Relaxed structures: Be2ZnSe3

Films of Be2ZnSe3 with (010) faces were cut to different thicknesses. Each has the bulk's composition, and bare surfaces. Indices refer to the conventional cell of the ordered crystal (Cc). On the cubic axes of the simpler crystal in which Be and Zn aren't told apart, (010) is of the type {110}. The in-plane lattice was held at the bulk's, and all atoms relaxed.

The (010) surface of Be2ZnSe3 (Cc), 5.6 Å film, relaxed in HSE06 (VASP):
12
Lattice="6.4949 0.0034 0 -2.1272 6.1536 0 0 0 16.7928" pbc="T T F"
Se 2.273 0.887 6.451
Se 4.29 3.729 6.45
Be 2.347 2.972 6.918
Zn -1.963 6.046 6.908
Se 0.921 3.992 8.206
Be 3.105 0.115 8.397
Be 5.289 3.194 8.396
Se 5.232 0.917 8.587
Zn 2.348 2.971 9.884
Be -1.964 6.047 9.875
Se 2.106 0.651 10.342
Se 4.457 3.966 10.342

The (010) surface of Be2ZnSe3 (Cc), 5.6 Å film, relaxed in PBEsol (GPAW):
12
Lattice="6.474 -0.0012 0 -2.1247 6.1256 0 0 0 16.7928" pbc="T T F"
Se 2.262 0.871 6.438
Se 4.282 3.714 6.439
Be 2.338 2.956 6.932
Zn -1.946 6.008 6.955
Se 0.906 3.978 8.214
Be 3.083 0.12 8.396
Be 5.258 3.182 8.397
Se 5.206 0.915 8.578
Zn 2.353 2.945 9.838
Be -1.962 6.02 9.861
Se 2.107 0.652 10.354
Se 4.437 3.933 10.355

The (010) surface of Be2ZnSe3 (Cc), 5.6 Å film, relaxed in r2SCAN (VASP):
12
Lattice="6.5078 -0.0004 0 -2.1351 6.1615 0 0 0 16.7928" pbc="T T F"
Se 2.265 0.882 6.444
Se 4.297 3.744 6.444
Be 2.353 2.972 6.91
Zn -1.968 6.052 6.925
Se 0.925 3.992 8.21
Be 3.112 0.113 8.396
Be 5.298 3.193 8.396
Se 5.247 0.911 8.583
Zn 2.354 2.971 9.868
Be -1.968 6.053 9.883
Se 2.11 0.663 10.349
Se 4.451 3.962 10.349

The (010) surface of Be2ZnSe3 (Cc), 11.3 Å film, relaxed in HSE06 (VASP):
24
Lattice="6.4949 0.0034 0 -2.1272 6.1536 0 0 0 22.4227" pbc="T T F"
Se 4.331 3.702 6.387
Se 2.322 0.85 6.457
Zn -1.9 5.993 6.943
Be 2.428 2.922 6.975
Se 0.983 3.945 8.221
Be 3.191 0.069 8.341
Be 5.361 3.133 8.27
Se 5.29 0.892 8.558
Se 4.389 3.988 10.114
Se 2.112 0.672 10.249
Be 6.437 0.049 10.306
Zn 2.117 3.121 10.252
Be 3.19 0.048 12.117
Se 5.359 0.673 12.173
Zn 5.365 3.123 12.171
Se 1.142 3.986 12.308
Se 2.043 0.89 13.865
Be 6.438 0.07 14.082
Be 2.114 3.132 14.153
Se 4.23 3.947 14.202
Be -0.819 2.921 15.448
Zn 1.348 5.994 15.48
Se 5.569 0.852 15.966
Se 1.084 3.7 16.036

The (010) surface of Be2ZnSe3 (Cc), 11.3 Å film, relaxed in PBEsol (GPAW):
24
Lattice="6.474 -0.0012 0 -2.1247 6.1256 0 0 0 22.4227" pbc="T T F"
Se 4.324 3.687 6.39
Se 2.312 0.832 6.452
Be 2.425 2.901 7.009
Zn -1.879 5.953 6.998
Se 0.974 3.926 8.25
Be 3.175 0.068 8.348
Be 5.338 3.117 8.283
Se 5.27 0.883 8.564
Se 4.364 3.961 10.129
Se 2.101 0.681 10.249
Be 6.412 0.052 10.313
Zn 2.106 3.109 10.257
Be 3.175 0.052 12.11
Se 5.338 0.68 12.174
Zn 5.343 3.108 12.166
Se 1.127 3.961 12.293
Se 2.033 0.883 13.859
Be 6.412 0.067 14.075
Be 2.101 3.118 14.14
Se 4.211 3.926 14.173
Be -0.812 2.902 15.414
Zn 1.358 5.952 15.425
Se 5.549 0.832 15.971
Se 1.087 3.687 16.032

The (010) surface of Be2ZnSe3 (Cc), 11.3 Å film, relaxed in r2SCAN (VASP):
24
Lattice="6.5078 -0.0004 0 -2.1351 6.1615 0 0 0 22.4227" pbc="T T F"
Se 2.314 0.846 6.442
Se 4.338 3.716 6.381
Zn -1.904 6 6.941
Be 2.432 2.923 6.964
Se 0.989 3.944 8.225
Be 3.198 0.066 8.331
Be 5.372 3.134 8.268
Se 5.305 0.885 8.542
Se 4.389 3.981 10.126
Se 2.117 0.682 10.246
Be 6.451 0.046 10.306
Zn 2.117 3.124 10.251
Be 3.197 0.046 12.117
Se 5.371 0.682 12.176
Zn 5.371 3.124 12.172
Se 1.135 3.981 12.297
Se 2.051 0.885 13.881
Be 6.452 0.065 14.092
Be 2.118 3.134 14.155
Se 4.243 3.944 14.197
Be -0.822 2.923 15.458
Zn 1.35 5.999 15.481
Se 5.568 0.845 15.981
Se 1.084 3.717 16.042

The (010) surface of Be2ZnSe3 (Cc), 16.9 Å film, relaxed in HSE06 (VASP):
36
Lattice="6.4949 0.0034 0 -2.1272 6.1536 0 0 0 28.0526" pbc="T T F"
Se 2.342 0.836 6.444
Se 4.351 3.687 6.368
Zn -1.879 5.977 6.923
Be 2.448 2.909 6.957
Se 1.002 3.931 8.203
Be 3.211 0.055 8.329
Be 5.38 3.12 8.253
Se 5.31 0.878 8.532
Se 4.412 3.972 10.101
Se 2.133 0.656 10.243
Zn 2.141 3.104 10.229
Be 6.459 0.034 10.274
Be 3.212 0.03 12.122
Se 5.371 0.666 12.129
Zn 5.384 3.112 12.175
Se 1.157 3.974 12.283
Se 2.07 0.865 13.869
Be 6.462 0.045 13.977
Be 2.151 3.12 14.075
Se 4.254 3.943 14.184
Se 5.468 0.899 15.77
Zn 3.2 0.033 15.878
Be 5.396 3.109 15.93
Se 1.06 3.741 15.924
Zn 6.452 0.029 17.824
Be 2.148 3.109 17.778
Se 4.317 3.734 17.81
Se 2.229 0.893 17.952
Se 0.999 3.953 19.52
Be 5.395 3.133 19.723
Be 3.196 0.042 19.8
Se 5.313 0.856 19.849
Zn 2.432 2.902 21.129
Be -1.863 5.984 21.095
Se 4.526 3.914 21.609
Se 2.167 0.609 21.685

The (010) surface of Be2ZnSe3 (Cc), 16.9 Å film, relaxed in PBEsol (GPAW):
36
Lattice="6.474 -0.0012 0 -2.1247 6.1256 0 0 0 28.0526" pbc="T T F"
Se 4.346 3.67 6.385
Se 2.335 0.817 6.455
Be 2.446 2.888 7.005
Zn -1.858 5.937 6.988
Se 0.995 3.912 8.246
Be 5.358 3.103 8.281
Be 3.196 0.053 8.352
Se 5.292 0.868 8.552
Se 4.388 3.944 10.13
Zn 2.131 3.091 10.247
Be 6.436 0.036 10.295
Se 2.124 0.664 10.258
Be 3.199 0.033 12.13
Se 5.351 0.673 12.142
Zn 5.362 3.096 12.181
Se 1.142 3.948 12.278
Se 2.064 0.855 13.88
Be 6.441 0.038 13.983
Be 2.141 3.102 14.069
Se 4.239 3.918 14.172
Se 5.442 0.885 15.775
Zn 3.187 0.034 15.871
Be 5.374 3.096 15.923
Se 1.051 3.736 15.91
Zn 6.43 0.027 17.806
Be 2.136 3.099 17.758
Se 4.298 3.727 17.794
Se 2.213 0.882 17.923
Se 0.992 3.932 19.501
Be 5.371 3.115 19.7
Be 3.183 0.041 19.772
Se 5.294 0.849 19.806
Be -1.853 5.951 21.047
Zn 2.441 2.873 21.064
Se 4.509 3.879 21.598
Se 2.171 0.608 21.667

The (010) surface of Be2ZnSe3 (Cc), 16.9 Å film, relaxed in r2SCAN (VASP):
36
Lattice="6.5078 -0.0004 0 -2.1351 6.1615 0 0 0 28.0526" pbc="T T F"
Se 2.332 0.832 6.433
Se 4.357 3.704 6.366
Zn -1.883 5.984 6.938
Be 2.451 2.91 6.95
Se 1.009 3.93 8.212
Be 3.216 0.051 8.322
Be 5.391 3.122 8.253
Se 5.322 0.873 8.524
Se 4.414 3.967 10.113
Se 2.137 0.667 10.241
Zn 2.148 3.105 10.231
Be 6.471 0.032 10.277
Be 3.218 0.028 12.122
Se 5.382 0.675 12.133
Zn 5.396 3.111 12.172
Se 1.151 3.969 12.269
Se 2.079 0.858 13.882
Be 6.476 0.039 13.984
Be 2.154 3.12 14.069
Se 4.265 3.938 14.171
Se 5.473 0.888 15.784
Zn 3.21 0.03 15.88
Be 5.404 3.109 15.93
Se 1.06 3.756 15.92
Zn 6.47 0.024 17.822
Be 2.15 3.113 17.775
Se 4.323 3.747 17.811
Se 2.228 0.886 17.939
Se 1 3.954 19.529
Be 5.402 3.132 19.731
Be 3.204 0.041 19.799
Se 5.331 0.849 19.84
Zn 2.439 2.903 21.114
Be -1.87 5.991 21.102
Se 4.519 3.912 21.619
Se 2.17 0.624 21.686
